Relaxed structures: Ag7Cu2

In Ag7Cu2, a fraction x of the Cu atoms was replaced by Au. Every composition used one cell of 9 atoms with 2 of these sites, and the atoms and the lattice relaxed.

Ag7Cu2 (C2/m), relaxed in r2SCAN:
{"group": "C2/m", "cell": {"a": 9.55, "b": 2.896, "c": 11.365, "beta": 113.55}, "sites": [["Ag", "2a", 0, 0, 0], ["Ag", "4i", 0.0098, 0, 0.6393], ["Ag", "4i", 0.1578, 0.5, 0.2377], ["Ag", "4i", 0.1706, 0.5, 0.8802], ["Cu", "4i", 0.1876, 0.5, 0.5527]]}

Ag7Cu2 (C2/m), relaxed in PBEsol:
{"group": "C2/m", "cell": {"a": 9.441, "b": 2.863, "c": 11.264, "beta": 113.65}, "sites": [["Ag", "2a", 0, 0, 0], ["Ag", "4i", 0.0092, 0, 0.6408], ["Ag", "4i", 0.1581, 0.5, 0.2367], ["Ag", "4i", 0.1705, 0.5, 0.8807], ["Cu", "4i", 0.1864, 0.5, 0.5531]]}

Ag7Cu2 (C2/m), relaxed in r2SCAN+SOC:
{"group": "C2/m", "cell": {"a": 9.548, "b": 2.894, "c": 11.36, "beta": 113.57}, "sites": [["Ag", "2a", 0, 0, 0], ["Ag", "4i", 0.0098, 0, 0.6394], ["Ag", "4i", 0.1578, 0.5, 0.2377], ["Ag", "4i", 0.1707, 0.5, 0.8802], ["Cu", "4i", 0.1875, 0.5, 0.5527]]}

Ag7Cu2 (C2/m), relaxed in HISS:
{"group": "C2/m", "cell": {"a": 9.679, "b": 2.867, "c": 11.715, "beta": 114.1}, "sites": [["Ag", "2a", 0, 0, 0], ["Ag", "4i", 0.009, 0, 0.6418], ["Ag", "4i", 0.158, 0.5, 0.236], ["Ag", "4i", 0.1706, 0.5, 0.881], ["Cu", "4i", 0.1863, 0.5, 0.5538]]}

Ag7Cu2 (C2/m), relaxed in HSE06:
{"group": "C2/m", "cell": {"a": 9.674, "b": 2.867, "c": 11.718, "beta": 114.13}, "sites": [["Ag", "2a", 0, 0, 0], ["Ag", "4i", 0.0089, 0, 0.6417], ["Ag", "4i", 0.1582, 0.5, 0.2359], ["Ag", "4i", 0.1705, 0.5, 0.881], ["Cu", "4i", 0.1864, 0.5, 0.5539]]}

Ag7CuAu (Cm), relaxed in PBEsol:
{"group": "Cm", "cell": {"a": 9.468, "b": 2.879, "c": 11.658, "beta": 113.86}, "sites": [["Ag", "2a", 0.0644, 0.5, 0.2247], ["Ag", "2a", 0.1472, 0.5, 0.6611], ["Ag", "2a", 0.2138, 0, 0.8859], ["Ag", "2a", 0.2809, 0.5, 0.1138], ["Ag", "2a", 0.3504, 0, 0.345], ["Ag", "2a", 0.4285, 0, 0.7656], ["Ag", "2a", 0.4962, 0.5, 0.9966], ["Au", "2a", 0.1314, 0, 0.4521], ["Cu", "2a", 0.3872, 0.5, 0.5553]]}

Ag7CuAu (Cm), relaxed in r2SCAN+SOC:
{"group": "Cm", "cell": {"a": 9.604, "b": 2.916, "c": 11.71, "beta": 113.76}, "sites": [["Ag", "2a", 0.007, 0, 0.6531], ["Ag", "2a", 0.1616, 0.5, 0.2354], ["Ag", "2a", 0.1674, 0.5, 0.8857], ["Ag", "2a", 0.3274, 0, 0.1147], ["Ag", "2a", 0.3412, 0, 0.7749], ["Ag", "2a", 0.484, 0.5, 0.3407], ["Ag", "2a", 0.4995, 0.5, 0.0036], ["Au", "2a", 0.182, 0.5, 0.5476], ["Cu", "2a", 0.3298, 0, 0.4444]]}

Ag7CuAu (Cm), relaxed in HISS:
{"group": "Cm", "cell": {"a": 9.624, "b": 2.879, "c": 11.98, "beta": 111.95}, "sites": [["Ag", "2a", 0.0645, 0.5, 0.2259], ["Ag", "2a", 0.1489, 0.5, 0.6602], ["Ag", "2a", 0.2149, 0, 0.8853], ["Ag", "2a", 0.281, 0.5, 0.1135], ["Ag", "2a", 0.3494, 0, 0.3445], ["Ag", "2a", 0.4306, 0, 0.7669], ["Ag", "2a", 0.497, 0.5, 0.9977], ["Au", "2a", 0.1287, 0, 0.4511], ["Cu", "2a", 0.3849, 0.5, 0.5548]]}

Ag7CuAu (Cm), relaxed in HSE06:
{"group": "Cm", "cell": {"a": 9.626, "b": 2.879, "c": 11.976, "beta": 112.03}, "sites": [["Ag", "2a", 0.0644, 0.5, 0.2257], ["Ag", "2a", 0.1486, 0.5, 0.6603], ["Ag", "2a", 0.2149, 0, 0.8854], ["Ag", "2a", 0.281, 0.5, 0.1136], ["Ag", "2a", 0.3495, 0, 0.3445], ["Ag", "2a", 0.4304, 0, 0.7668], ["Ag", "2a", 0.497, 0.5, 0.9976], ["Au", "2a", 0.1291, 0, 0.4512], ["Cu", "2a", 0.3851, 0.5, 0.555]]}

Ag7Au2 (C2/m), relaxed in PBEsol:
{"group": "C2/m", "cell": {"a": 9.51, "b": 2.874, "c": 11.815, "beta": 111.29}, "sites": [["Ag", "2a", 0, 0, 0], ["Ag", "4i", 0.0552, 0.5, 0.221], ["Ag", "4i", 0.1663, 0.5, 0.6673], ["Ag", "4i", 0.2228, 0, 0.8893], ["Au", "4i", 0.1108, 0, 0.443]]}

Ag7Au2 (C2/m), relaxed in r2SCAN+SOC:
{"group": "C2/m", "cell": {"a": 9.613, "b": 2.903, "c": 11.953, "beta": 111.34}, "sites": [["Ag", "2a", 0, 0, 0], ["Ag", "4i", 0.0561, 0.5, 0.2215], ["Ag", "4i", 0.1648, 0.5, 0.6666], ["Ag", "4i", 0.2226, 0, 0.8891], ["Au", "4i", 0.1116, 0, 0.4431]]}

Ag7Au2 (C2/m), relaxed in HISS:
{"group": "C2/m", "cell": {"a": 9.69, "b": 2.895, "c": 12.098, "beta": 110.62}, "sites": [["Ag", "2a", 0, 0, 0], ["Ag", "4i", 0.0568, 0.5, 0.2226], ["Ag", "4i", 0.1637, 0.5, 0.6654], ["Ag", "4i", 0.2223, 0, 0.8887], ["Au", "4i", 0.1122, 0, 0.4435]]}

Ag7Au2 (C2/m), relaxed in HSE06:
{"group": "C2/m", "cell": {"a": 9.69, "b": 2.898, "c": 12.091, "beta": 110.65}, "sites": [["Ag", "2a", 0, 0, 0], ["Ag", "4i", 0.0567, 0.5, 0.2223], ["Ag", "4i", 0.1641, 0.5, 0.6656], ["Ag", "4i", 0.2223, 0, 0.8887], ["Au", "4i", 0.1119, 0, 0.4433]]}
